K2CdO2 (I4/mmm)

This crystal was built from Rb2CdO2 (I4/mmm) by replacing Rb by K.

Method
Structure relaxed by HSE06 in the program VASP. Also run on that structure: revTPSS (VASP). Relaxed separately: r2SCAN (VASP) and the machine-learned potential MACE-MPA-0.

Computing times, on virtual CPUs of a shared Intel Xeon server
Method | k-points | One run
HSE06 (VASP) | 4×4×4 | 5.7 min on 4 CPUs
r2SCAN (VASP) | 7×7×7 | 96 s on 1 CPU
revTPSS (VASP) | 7×7×7 | 2.5 min on 1 CPU
mBEEF (VASP) | 7×7×7 | 1.9 min on 1 CPU
M11 (VASP) | 4×4×4 | 5.9 min on 4 CPUs
HSE06+BSE (VASP) | 7×7×7 | 13 min on 16 CPUs
MACE-MPA-0 | n/a | under 1 s on 1 CPU
One run is the wall time to compute the 5-atom cell from scratch, at fixed geometry with those k-points, plus any analysis of its bands, orbitals and charges, which differs between methods. Semilocal runs correct the energies, forces and stresses of HSE06 (VASP) for a coarse k-mesh, and a single run's time leaves them out. The time of a method with +BSE in its name includes its semilocal bands and screening, but not the run whose gap it borrows.

The HSE06 k-mesh is coarse, which can put its gap about 0.05 eV off.

Structure
The crystal is tetragonal (I4/mmm). Its primitive cell in fractional coordinates:
a, b, c = 3.925, 3.925, 7.637 Å; α, β, γ = 104.89°, 75.11°, 90°
O 0.1383 0.8617 0.7234
O 0.8617 0.1383 0.2766
K 0.3268 0.6732 0.3464
K 0.6732 0.3268 0.6536
Cd 0 0 0

K has 5 O at 2.68 to 2.82 Å.

Properties
Band gap (eV): HSE06 gives 3.05, r2SCAN gives 2.04, revTPSS gives 1.88
Formation energy (eV/atom): HSE06 gives −1.083, r2SCAN gives −1.253, MACE-MPA-0 gives −1.203
Volume per atom (Å³): HSE06 gives 21.93, r2SCAN gives 21.30, MACE-MPA-0 gives 22.87
Bulk modulus (GPa): MACE-MPA-0 gives 28
Harmonic-mean electron mass (m_e): r2SCAN gives 0.742
Shear modulus (GPa): MACE-MPA-0 gives 13
Debye temperature from elasticity (K): MACE-MPA-0 gives 238
Highest TO phonon at Γ (cm⁻¹): MACE-MPA-0 gives 610

In HSE06 the gap is direct; the valence edge is mainly O p; the conduction edge is mainly O p and Cd d. M11 typically makes a semiconductor's gap 4.2 eV too wide. The hybrid M11 in the program VASP disagrees on the band gap, giving 8.01 eV. Local-orbital LDA in the program SIESTA disagrees on the volume per atom, giving 19.43 Å³. Excitons were added by the Bethe-Salpeter equation (HSE06+BSE, in VASP), on r2SCAN bands moved rigidly to the gap of HSE06. In tests, such excitons' binding energies lay 10 to 90% above those of published calculations. The ions are held still. In a polar crystal their screening weakens the real binding, at times severalfold if it is well under 1 eV. HSE06's gap is often 1 to 3 eV too narrow in a wide-gap crystal, and about 1 eV in a thin film, which puts the excitons too low by as much, and an index up to 15% too high. In HSE06+BSE, the lowest direct exciton's binding energy is 1.38 eV and the lowest bright exciton's energy is 2.32 eV. The binding energy counts from the smallest direct gap, and that exciton is dark or weak.

Stability
At 0 K, PBEsol in the program Quantum ESPRESSO finds no imaginary vibration at the zone centre.